Crystal record: Sr3CaS2Cl4 (Pm)

This crystal was built from Ca2SCl2 (R-3m) by replacing 75% of the Ca by Sr in an ordered pattern.

How was it computed?
We optimised the atoms and lattice with plane-wave r2SCAN+D3(BJ), keeping the symmetry. For comparison we relaxed it with the hybrid HSE06+D3(BJ) and rVV10.

Computing times, on virtual CPUs of a shared AMD EPYC server
Method | k-points | One run
r2SCAN+D3(BJ) | 6×4×3 | 2.2 min on 1 CPU
rVV10 | 6×4×3 | 57 s on 1 CPU
HSE06+D3(BJ) | 4×3×2 | 1.7 min on 1 CPU
One run is the wall time to compute the 10-atom cell from scratch, at fixed geometry with those k-points, plus any analysis of its bands, orbitals and charges, which differs between methods. Semilocal runs correct the energies, forces and stresses of HSE06+D3(BJ) for a coarse k-mesh, and a single run's time leaves them out.

The formation energy's elemental references include the S8 molecule. HSE06+D3(BJ): In tests on layered crystals, this functional made a layer's own lattice about 1% too small, and put the layers about 3% too close. The HSE06+D3(BJ) k-mesh is coarse, which can put its gap about 0.05 eV off.

Where are the atoms?
The crystal is monoclinic (Pm). Its primitive cell in JSON:
{"lattice_angstrom": [[4.2502, 0.0, 0.0], [0.0, -7.3729, 0.0137], [0.0, 2.475, -9.1329]], "species": ["S", "S", "Cl", "Cl", "Cl", "Cl", "Sr", "Sr", "Sr", "Ca"], "fractional": [[0.0, 0.0062, 0.0067], [0.5, 0.4987, 0.0049], [0.0, 0.7592, 0.3425], [0.5, 0.2995, 0.3321], [0.0, 0.2159, 0.6508], [0.5, 0.7176, 0.6558], [0.5, 0.1047, 0.8148], [0.0, 0.6045, 0.8156], [0.5, 0.9004, 0.1979], [0.0, 0.3933, 0.1787]]}

What does the calculation predict?
Method | Band gap (eV) | Formation energy (eV/atom) | Volume per atom (Å³) | Bulk modulus (GPa)
r2SCAN+D3(BJ) | 4.15 | −2.709 | 28.60 | 22
HSE06+D3(BJ) | 4.77 | −2.654 | 27.50 | 28
rVV10 | 3.56 | −2.528 | 28.62 | 25

In r2SCAN+D3(BJ) the gap is nearly direct in this ordered cell; the valence edge is mainly S p; the conduction edge is mainly Sr d and Ca d.

What is known of its stability?
At 0 K, rVV10 finds no imaginary vibration at the zone centre. Its r2SCAN+D3(BJ) energy of mixing from Ca2SCl2 and Sr2SCl2 in the R-3m structure is +7 meV/atom.